Crystal record: Hf2CSi (Pmm2)

The starting structure is that of TiSi (Pmm2), with Ti replaced by Hf and half of the Si replaced by C in one ordered arrangement.

Structure relaxed by PBE in the program GPAW. Relaxed separately: the machine-learned potential PET-MAD-S 1.6.

Computing times, on virtual CPUs of a shared server
Method | k-points | One run
PBE (GPAW) | 13×13×6 | 4.1 min on 2 CPUs
r2SCAN (GPAW) | 13×13×6 | 10 min on 2 CPUs
PET-MAD-S 1.6 | n/a | under 1 s on 1 CPU
One run is the wall time to compute the 4-atom cell from scratch, at fixed geometry with those k-points, plus any analysis of its bands, orbitals and charges, which differs between methods.

The density of states is a broadened average over interpolated bands, and can be 20% or more from the value at the Fermi level itself. The formation energy's elemental references include diamond-cubic C. The Fermi velocity is from interpolated bands, which at times puts it 10 to 20% too low.

The crystal is orthorhombic (Pmm2). Its primitive cell in JSON:
{"lattice_angstrom": [[0.0, -3.0399, 0.0], [-3.2128, 0.0, 0.0], [0.0, 0.0, -6.7197]], "species": ["C", "Si", "Hf", "Hf"], "fractional": [[0.5, 0.0, 0.3596], [0.5, 0.5, 0.838], [0.0, 0.0, 0.1056], [0.0, 0.5, 0.4938]]}

Property | Method and value
Formation energy (eV/atom) | PBE gives −0.301, PET-MAD-S 1.6 gives −0.311
Volume per atom (Å³) | PBE gives 16.41, PET-MAD-S 1.6 gives 16.32
Density of states at E_F (states/eV per atom) | PBE gives 0.39
Mean Fermi velocity (10⁵ m/s) | PBE gives 2.9

It has no band gap in PBE, and the states at the Fermi level are mainly Hf d.

At 0 K, PET-MAD-S 1.6 finds it unstable against strain.